In4AlBN6 (P3m1)

This crystal was modelled from Ga4AlBN6 (P3m1; itself made from GaN by substitution) by replacing Ga by In.

VASP relaxed the cell in PBEsol, with PBE PAW potentials (B, N, Al, In_d), a 520 eV cutoff, Gaussian smearing of 0.02 eV. That geometry also served for the hybrid PBE0@PBE (GPAW). A copy was also relaxed with the machine-learned potential PET-OMat-S.

Computing times, on virtual CPUs of a shared server
Method | k-points | One run
PBEsol (VASP) | 9×9×2 | not given
PBE0@PBE (GPAW) | 5×5×1 | 2.1 min on 4 CPUs
PET-OMat-S | n/a | under 1 s on 1 CPU
One run is the wall time to compute the 12-atom cell from scratch, at fixed geometry with those k-points, plus any analysis of its bands, orbitals and charges, which differs between methods.

A machine-learned potential finds that this structure, once disturbed, distorts and gains at least 163 meV per atom.

The crystal is trigonal (P3m1). Its primitive cell in extended XYZ format, in Å:
12
Lattice="3.3606 0 0 -1.6803 2.9103 0 0 0 16.0925" pbc="T T T"
B 0 0 8.444
N 0 0 4.988
N 1.68 0.97 2.023
N 0 0 9.886
N 1.68 0.97 7.985
N 0 0 15.15
N 1.68 0.97 12.183
Al 1.68 0.97 10.313
In 0 0 2.849
In 1.68 0.97 5.816
In 0 0 13.012
In 1.68 0.97 15.976

Al has 5 N at 1.87 to 2.33 Å; In has 4 N at 2.11 to 2.17 Å; B has 4 N at 1.44 to 1.99 Å.

At 0 K, PET-OMat-S finds it unstable, with imaginary vibration at the zone centre (down to 308i cm⁻¹).

Property | Method and value
Band gap (eV) | PBEsol gives 0.13, PBE0@PBE gives 1.73
Formation energy (eV/atom) | PBEsol gives −0.152, PET-OMat-S gives −0.082
Volume per atom (Å³) | PBEsol gives 13.12, PET-OMat-S gives 13.56

The PBEsol gap is so narrow that the bands may be crossed or inverted.